Relaxed structures: WMo2Si6

One point defect at a time was put into WMo2Si6: Mo vacancy; W-on-Mo antisite; W vacancy. The perfect cell has 36 atoms. Its lattice was held, and the atoms relaxed.

A neutral W-on-Mo antisite in WMo2Si6 (C222), 36-atom cell, relaxed in r2SCAN (VASP):
36
Lattice="-4.5866 0 -6.5882 4.5866 0 -6.5882 -4.5866 -7.9404 0" pbc="T T T"
Si -3.463 -7.288 -12.084
Si -3.416 -4.62 -12.081
Si -1.171 -3.32 -12.083
Si -1.125 -0.651 -12.08
Si -4.586 -6.634 -9.883
Si -2.292 -5.278 -9.881
W -4.586 -3.972 -9.88
Si -2.293 -2.666 -9.881
Si -0.003 -1.301 -9.88
Si -5.707 -7.29 -7.684
Si -1.125 -7.29 -7.682
Mo -3.438 -5.958 -7.685
Si -5.76 -4.621 -7.684
Si -1.168 -4.621 -7.682
Si -3.412 -3.326 -7.685
Si 1.169 -3.319 -7.684
Mo -1.144 -1.986 -7.686
Si 1.125 -0.652 -7.684
Si -3.468 -0.644 -7.685
Si -3.464 -7.29 -5.493
Mo -5.733 -5.955 -5.493
Mo -1.147 -5.955 -5.49
Si -3.417 -4.623 -5.496
Si -1.168 -3.32 -5.492
W -3.44 -1.985 -5.493
Mo 1.147 -1.985 -5.489
Si -1.122 -0.65 -5.494
W -6.88 -7.939 -3.296
W -2.294 -7.939 -3.292
Si -4.588 -6.633 -3.293
Si -2.294 -5.276 -3.294
W -4.587 -3.971 -3.296
Si -2.29 -2.67 -3.292
Si 0 -1.304 -3.293
Mo -3.442 -5.953 -1.097
Mo -1.149 -1.984 -1.098
